Relaxed structures from a DFT study of K on Hf's site in HfO2 (P42/nmc)

They can include metastable forms and reference structures, such as a clean host or a free molecule. Learned potentials proposed many of the starting structures, and made any amorphous part.

A periodic cell (19 Hf, 1 K and 40 O atoms, charge -2, net moment 1 μB), relaxed in DD-RSH-CAM:
60
Lattice="3.5764 7.1528 -5.2019 3.5764 7.1528 5.2019 7.1528 -3.5764 -5.2019" pbc="T T T"
O 9.771 2.317 -8.163
O 8.185 4.528 -7.531
Hf 6.432 4.482 -6.441
Hf 9.911 4.544 -6.417
O 9.559 2.723 -5.6
O 6.264 6.278 -5.458
O 9.688 6.325 -5.482
O 13.395 9.764 -5.502
O 6.346 2.719 -5.416
O 4.442 4.372 -5.01
O 7.944 8.183 -5.014
O 7.984 4.536 -4.853
O 8.032 0.894 -4.815
O 11.288 8.07 -4.755
Hf 8.09 -1.004 -4.01
Hf 8.018 6.415 -3.962
Hf 4.433 6.219 -3.92
Hf 11.689 9.933 -3.947
Hf 4.559 2.687 -3.827
Hf 8.106 2.705 -3.85
Hf 11.541 6.187 -3.794
Hf 8.202 9.87 -3.838
O 2.707 2.476 -3.032
O 9.971 2.623 -2.956
O 6.301 10.055 -2.992
O 6.381 -0.668 -2.865
O 9.704 5.932 -2.904
O 6.26 6.044 -2.928
O 6.247 2.668 -2.828
O 10.008 9.929 -2.781
O 4.187 7.929 -2.603
O 8.341 8.082 -2.572
O 8.252 11.648 -2.393
O 4.528 0.916 -2.329
O 4.433 4.349 -2.318
O 8.097 1.192 -2.198
O 8.039 4.183 -2.179
O 11.55 7.71 -2.212
Hf 6.401 11.719 -1.515
Hf 2.718 0.9 -1.358
Hf 6.23 4.509 -1.365
Hf 6.324 0.965 -1.309
Hf 2.623 4.496 -1.257
Hf 9.85 4.471 -1.31
K 6.247 8.111 -1.3
Hf 9.842 8.099 -1.212
O 2.455 2.652 -0.4
O 9.922 6.27 -0.29
O 5.584 10.301 -0.262
O 6.241 2.812 -0.179
O 6.312 6.001 -0.037
O 0.873 0.795 0.16
O 4.238 4.487 0.265
O 4.261 7.977 0.306
O 8.201 8.099 0.296
O 8.345 4.522 0.35
Hf 4.676 6.242 1.308
Hf 8.151 6.329 1.326
O 6.391 6.315 2.418
O 4.503 7.991 2.837

A periodic cell (19 Hf, 1 K and 40 O atoms, charge -3), relaxed in DD-RSH-CAM:
60
Lattice="3.5764 7.1528 -5.2019 3.5764 7.1528 5.2019 7.1528 -3.5764 -5.2019" pbc="T T T"
O 9.782 2.372 -8.147
O 8.18 4.574 -7.512
Hf 6.362 4.482 -6.449
Hf 9.871 4.513 -6.399
O 6.493 2.656 -5.585
O 9.602 2.704 -5.585
O 6.387 6.303 -5.469
O 9.732 6.328 -5.515
O 13.51 9.699 -5.494
O 8.017 8.154 -5.016
O 8.067 0.837 -4.852
O 4.755 4.425 -4.89
O 8.03 4.523 -4.853
O 11.311 8.092 -4.856
Hf 8.051 -1.032 -3.965
Hf 8.046 6.391 -3.963
Hf 8.049 2.68 -3.9
Hf 4.429 6.208 -3.903
Hf 11.579 6.292 -3.897
Hf 11.625 9.831 -3.908
Hf 8.09 9.882 -3.904
Hf 4.341 2.678 -3.848
O 6.204 2.665 -2.951
O 9.896 2.701 -2.952
O 6.309 -0.608 -2.92
O 9.789 5.972 -2.92
O 6.269 6.078 -2.931
O 6.251 10.014 -2.93
O 9.891 10.146 -2.947
O 2.582 2.65 -2.792
O 4.165 8 -2.577
O 8.356 8.092 -2.575
O 4.428 1.014 -2.34
O 4.4 4.372 -2.295
O 11.493 7.944 -2.31
O 8.122 11.722 -2.294
O 8.075 1.134 -2.216
O 8.025 4.232 -2.218
Hf 6.249 0.993 -1.356
Hf 9.851 4.366 -1.356
Hf 6.215 4.503 -1.41
Hf 6.308 11.585 -1.407
Hf 2.685 0.892 -1.304
K 6.261 8.045 -1.303
Hf 2.581 4.454 -1.249
Hf 9.802 8 -1.196
O 2.562 2.634 -0.265
O 6.167 2.813 -0.291
O 9.942 6.184 -0.313
O 6.308 5.949 -0.03
O 6.216 10.138 -0.03
O 0.93 0.783 0.184
O 8.365 4.418 0.346
O 4.191 4.514 0.312
O 4.293 8.036 0.322
O 8.228 8.053 0.324
Hf 8.096 6.217 1.302
Hf 4.607 6.26 1.354
O 6.364 6.293 2.409
O 4.519 7.933 2.858

A periodic cell (19 Hf, 1 K and 40 O atoms, charge -2, net moment 1 μB), relaxed in DD-RSH-CAM:
60
Lattice="3.5764 7.1528 -5.2019 3.5764 7.1528 5.2019 7.1528 -3.5764 -5.2019" pbc="T T T"
O 9.804 2.296 -8.216
O 8.158 4.502 -7.526
Hf 6.362 4.5 -6.48
Hf 9.854 4.604 -6.404
O 6.44 2.691 -5.557
O 9.588 2.75 -5.642
O 13.693 9.732 -5.566
O 6.267 6.308 -5.436
O 9.737 6.4 -5.402
O 11.624 7.996 -5
O 7.87 8.153 -4.951
O 8.008 0.882 -4.932
O 8.018 4.577 -4.882
O 4.837 4.434 -4.769
Hf 8.039 2.73 -3.961
Hf 8.036 -0.907 -3.938
Hf 4.412 6.364 -3.93
Hf 7.944 6.411 -3.906
Hf 11.583 9.723 -3.886
Hf 8.068 9.877 -3.895
Hf 4.403 2.613 -3.768
Hf 11.421 6.255 -3.829
O 9.857 2.644 -2.998
O 6.255 10.021 -2.958
O 6.27 2.654 -2.904
O 6.201 6.045 -2.879
O 9.859 10.106 -2.924
O 6.245 -0.717 -2.816
O 9.72 5.984 -2.846
O 4.163 7.986 -2.559
O 8.319 8.075 -2.548
O 8.026 0.979 -2.384
O 11.434 7.966 -2.372
O 8.145 11.799 -2.301
O 4.452 1.1 -2.232
O 4.382 4.194 -2.213
O 8.015 4.234 -2.218
Hf 6.261 11.691 -1.518
Hf 6.276 0.968 -1.382
Hf 6.187 4.442 -1.385
Hf 2.651 0.926 -1.298
Hf 9.824 4.398 -1.321
Hf 2.574 4.507 -1.293
Hf 9.757 8.027 -1.157
K 6.261 8.084 -1.245
O 2.508 2.707 -0.343
O 9.869 6.191 -0.26
O 6.236 2.709 -0.234
O 6.852 10.292 -0.222
O 6.335 5.912 -0.011
O 0.928 0.914 0.202
O 4.217 4.52 0.312
O 4.29 8.072 0.311
O 8.385 4.303 0.353
O 8.254 7.986 0.397
Hf 8.099 6.111 1.258
Hf 4.636 6.26 1.373
O 6.094 9.709 2.237
O 6.408 6.342 2.423
O 4.459 7.912 2.861

A periodic cell (19 Hf, 1 K and 40 O atoms, charge +1), relaxed in DD-RSH-CAM:
60
Lattice="3.5764 7.1528 -5.2019 3.5764 7.1528 5.2019 7.1528 -3.5764 -5.2019" pbc="T T T"
O 9.681 2.486 -8.007
O 8.088 4.462 -7.735
Hf 9.851 4.302 -6.832
Hf 6.423 4.432 -6.545
O 10.252 6.057 -5.597
O 10.341 2.894 -5.489
O 11.528 5.461 -5.41
O 6.07 6.114 -5.393
O 13.329 9.795 -5.416
O 6.351 2.736 -5.342
O 8.164 4.487 -5.081
O 8.151 7.775 -5.114
O 8.412 0.977 -4.731
O 11.128 8.124 -4.604
Hf 8.087 -0.994 -4.032
Hf 4.385 6.154 -3.981
Hf 8.029 9.615 -3.974
Hf 11.559 9.969 -4.005
Hf 8.045 2.717 -3.793
Hf 7.962 6.157 -3.816
Hf 4.532 2.649 -3.725
Hf 11.627 6.526 -3.445
O 6.309 -0.786 -2.881
O 6.215 6.037 -2.906
O 6.29 10.046 -2.889
O 6.273 2.664 -2.764
O 9.884 2.689 -2.811
O 9.779 6.029 -2.847
O 4.269 7.921 -2.835
O 9.835 9.915 -2.767
O 2.744 2.754 -2.704
O 8.229 7.992 -2.63
O 4.481 0.948 -2.386
O 8.02 4.396 -2.385
O 4.483 4.478 -2.316
O 8.174 11.807 -2.285
O 8.049 1.104 -2.139
O 11.562 7.879 -1.981
Hf 6.346 11.676 -1.455
K 6.23 7.996 -1.397
Hf 2.66 0.748 -1.347
Hf 6.27 0.997 -1.287
Hf 9.865 4.472 -1.342
Hf 6.256 4.575 -1.296
Hf 9.671 8.164 -1.264
Hf 2.775 4.465 -1.114
O 9.947 6.353 -0.269
O 2.752 2.485 -0.195
O 6.166 2.792 -0.224
O 5.493 9.918 -0.129
O 0.858 0.84 -0.047
O 6.186 6.089 0.037
O 8.18 4.564 0.124
O 7.631 11.354 0.246
O 8.136 8.138 0.256
O 4.297 4.352 0.358
Hf 8.1 6.353 1.255
Hf 4.596 6.075 1.403
O 6.424 6.26 2.489
O 4.575 8.018 2.572

A periodic cell (19 Hf, 1 K and 40 O atoms, net moment 1 μB), relaxed in DD-RSH-CAM:
60
Lattice="3.5764 7.1528 -5.2019 3.5764 7.1528 5.2019 7.1528 -3.5764 -5.2019" pbc="T T T"
O 9.815 2.255 -8.21
O 8.283 4.516 -7.61
Hf 6.528 4.535 -6.561
Hf 9.871 4.789 -6.385
O 9.7 2.856 -5.631
O 13.532 9.864 -5.551
O 6.021 6.194 -5.475
O 6.297 2.87 -5.384
O 9.548 6.58 -5.375
O 8.088 4.637 -4.983
O 11.706 8.088 -5.027
O 8.048 1.049 -4.936
O 7.554 8.183 -4.799
Hf 8.185 -0.745 -3.951
Hf 4.447 6.104 -3.976
Hf 8.162 2.847 -3.932
Hf 8.034 6.43 -3.858
Hf 11.719 9.841 -3.949
Hf 4.576 2.641 -3.754
Hf 11.531 6.437 -3.773
Hf 8.2 9.851 -3.808
O 9.944 2.562 -2.989
O 6.271 5.939 -2.919
O 9.81 5.944 -2.889
O 6.373 10.042 -2.885
O 6.372 -0.766 -2.79
O 6.387 2.672 -2.827
O 10.014 10.046 -2.803
O 4.254 7.775 -2.576
O 8.491 8.078 -2.558
O 8.148 0.932 -2.402
O 4.469 4.27 -2.284
O 8.113 4.275 -2.269
O 11.531 7.947 -2.343
O 8.263 11.754 -2.349
O 4.558 1.09 -2.186
Hf 6.383 11.787 -1.483
Hf 6.432 1.01 -1.387
K 6.423 7.955 -1.375
Hf 2.737 0.909 -1.307
Hf 6.299 4.457 -1.343
Hf 9.887 4.543 -1.279
Hf 2.669 4.608 -1.262
Hf 9.886 8.204 -1.126
O 2.268 2.724 -0.502
O 4.7 9.215 -0.474
O 9.919 6.328 -0.256
O 6.216 2.688 -0.163
O 6.267 5.972 0.008
O 8.251 4.456 0.246
O 7.592 11.315 0.211
O 4.205 4.447 0.312
O 4.244 8.13 0.351
O 8.26 8.078 0.35
O 0.77 0.905 0.523
Hf 8.202 6.223 1.251
Hf 4.728 6.157 1.428
O 6.208 9.562 2.045
O 6.524 6.322 2.446
O 4.513 7.807 2.966

A periodic cell (19 Hf, 1 K and 40 O atoms, charge -1), relaxed in DD-RSH-CAM:
60
Lattice="3.5764 7.1528 -5.2019 3.5764 7.1528 5.2019 7.1528 -3.5764 -5.2019" pbc="T T T"
O 9.987 2.86 -7.998
O 8.045 4.529 -7.651
Hf 6.219 4.457 -6.58
Hf 9.572 4.563 -6.389
O 6.638 2.638 -5.824
O 9.578 2.729 -5.485
O 6.191 6.207 -5.456
O 9.816 6.397 -5.405
O 13.579 9.744 -5.413
O 11.385 8.334 -5.052
O 8.063 0.85 -5.03
O 4.759 4.236 -4.983
O 8.042 4.588 -4.96
O 7.89 8.021 -5.048
O 4.743 7.996 -4.428
Hf 8.063 9.824 -4.055
Hf 7.98 2.718 -4.018
Hf 4.57 6.035 -4.009
Hf 11.584 6.563 -4.022
Hf 8.09 -0.827 -3.932
Hf 4.283 2.585 -3.851
Hf 8.072 6.367 -3.883
Hf 11.774 9.959 -3.83
O 9.854 10.276 -3.228
O 6.178 2.512 -3.105
O 9.745 2.653 -2.908
O 6.276 6.114 -2.851
O 6.301 10.046 -2.936
O 6.349 -1.033 -2.819
O 2.501 2.447 -2.843
O 9.887 6.024 -2.831
O 8.527 8.128 -2.699
O 11.655 8.109 -2.507
O 4.424 0.814 -2.412
O 7.986 0.889 -2.425
O 7.934 4.307 -2.377
O 4.363 4.384 -2.434
O 8.015 11.77 -2.327
Hf 6.214 0.983 -1.425
Hf 9.719 4.353 -1.403
K 6.564 8.138 -1.388
Hf 6.188 11.638 -1.444
Hf 2.67 0.861 -1.266
Hf 6.18 4.599 -1.318
Hf 9.928 7.895 -1.256
Hf 2.669 4.553 -1.227
O 4.383 7.951 -0.906
O 5.846 2.756 -0.559
O 2.648 2.702 -0.324
O 10.015 6.092 -0.271
O 6.304 6.085 0.012
O 6.129 10.178 -0.04
O 8.155 4.407 0.143
O 4.258 4.586 0.215
O 8.369 8.022 0.256
O 4.325 8.084 0.505
Hf 8.043 6.22 1.279
Hf 4.561 6.199 1.457
O 6.333 6.244 2.431
O 4.436 7.676 3.118

A periodic cell (20 Hf and 40 O atoms), relaxed in HSE06:
60
Lattice="3.5764 7.1528 -5.2019 3.5764 7.1528 5.2019 7.1528 -3.5764 -5.2019" pbc="T T T"
O 9.838 2.667 -8.06
O 8.058 4.474 -7.524
Hf 6.274 4.458 -6.487
Hf 9.851 4.463 -6.499
O 6.268 2.662 -5.467
O 9.845 2.679 -5.467
O 9.84 6.241 -5.464
O 6.292 6.259 -5.47
O 13.419 9.817 -5.461
O 8.073 0.882 -4.936
O 4.502 4.467 -4.92
O 8.042 4.458 -4.921
O 8.083 8.042 -4.925
O 11.614 8.033 -4.93
Hf 8.062 -0.905 -3.903
Hf 4.488 2.674 -3.901
Hf 8.061 2.669 -3.887
Hf 11.633 6.247 -3.877
Hf 4.474 6.25 -3.882
Hf 8.053 6.252 -3.903
Hf 8.059 9.827 -3.892
Hf 11.633 9.826 -3.906
O 6.282 -0.9 -2.86
O 2.704 2.67 -2.868
O 6.271 2.676 -2.865
O 9.858 2.683 -2.861
O 6.273 6.247 -2.869
O 9.836 6.247 -2.862
O 6.268 9.827 -2.863
O 9.852 9.828 -2.867
O 4.495 0.882 -2.323
O 8.065 0.9 -2.331
O 8.062 4.45 -2.32
O 4.482 4.466 -2.324
O 4.486 8.028 -2.324
O 8.058 8.046 -2.32
O 11.635 8.015 -2.333
O 8.065 11.61 -2.32
Hf 2.702 0.884 -1.308
Hf 6.28 0.886 -1.28
Hf 2.692 4.459 -1.286
Hf 6.271 4.465 -1.303
Hf 9.85 4.46 -1.285
Hf 6.274 8.042 -1.286
Hf 9.848 8.033 -1.3
Hf 6.274 11.616 -1.302
O 2.695 2.66 -0.26
O 6.279 2.685 -0.262
O 6.257 6.244 -0.264
O 9.85 6.255 -0.259
O 6.277 9.837 -0.264
O 0.889 0.88 0.278
O 4.459 4.461 0.28
O 8.074 4.466 0.278
O 4.488 8.043 0.278
O 8.046 8.033 0.278
Hf 4.488 6.253 1.3
Hf 8.069 6.25 1.313
O 6.27 6.262 2.334
O 4.484 8.057 2.879
